CuAuAg7 (P312)

CuAuAg7 was modelled from Au2Ag7 (P-31m) by replacing 50% of the Au by Cu in an ordered pattern.

Method
We optimised the atoms and lattice with plane-wave r2SCAN in our DFT code, keeping the symmetry. For comparison we relaxed it with the hybrid HSE06 (our DFT code) and PBEsol (our DFT code).

Computing times, on virtual CPUs of a shared AMD EPYC server
Method | k-points | One run
r2SCAN (our DFT code) | 8×8×5 | 1.8 min on 1 CPU
PBEsol (our DFT code) | 8×8×5 | 62 s on 1 CPU
r2SCAN+D4 (VASP) | 8×8×5 | not given
MS-B86bl (VASP) | 8×8×5 | not given
HISS (our DFT code) | 8×8×5 | 64 s on 12 CPUs
HSE06 (our DFT code) | 8×8×5 | 78 s on 12 CPUs
One run is the wall time to compute the 9-atom cell from scratch, at fixed geometry with those k-points, plus any analysis of its bands, orbitals and charges, which differs between methods.

HSE06 tends to make a metal's bands too wide and its moments too large, so a GGA is often nearer to measurement. The density of states is a broadened average over interpolated bands, and can be 20% or more from the value at the Fermi level itself.

Properties
Property | Method and value
Formation energy (eV/atom) | r2SCAN gives 0.011, HSE06 gives 0.002, PBEsol gives 0.012
Volume per atom (Å³) | r2SCAN gives 16.70, HSE06 gives 17.10, PBEsol gives 16.13
Bulk modulus (GPa) | r2SCAN gives 113, PBEsol gives 129
Density of states within 0.4 eV of E_F (states/eV per atom) | r2SCAN gives 0.24, HSE06 gives 0.22, PBEsol gives 0.25
Shear modulus (GPa) | r2SCAN gives 27, PBEsol gives 33
Debye temperature from elasticity (K) | r2SCAN gives 205, PBEsol gives 225

It has no band gap in r2SCAN. It has none in HISS or HSE06 either.

Stability
At 0 K, PBEsol finds no imaginary vibration at the zone centre. Its r2SCAN energy of mixing from Au2Ag7 and Cu2Ag7 in the P-31m structure is −7 meV/atom.

Structure
The crystal is trigonal (P312). Its primitive cell in extended XYZ format, in Å:
9
Lattice="4.9631 0 0 -2.4815 4.2981 0 0 0 7.0445" pbc="T T T"
Ag 0 0 0
Ag -0.818 4.28 2.326
Ag 0.818 4.28 4.718
Ag -0.816 1.45 2.326
Ag -1.634 2.866 4.718
Ag 1.634 2.866 2.326
Ag 0.816 1.45 4.718
Cu 0 2.865 0
Au 2.482 1.433 0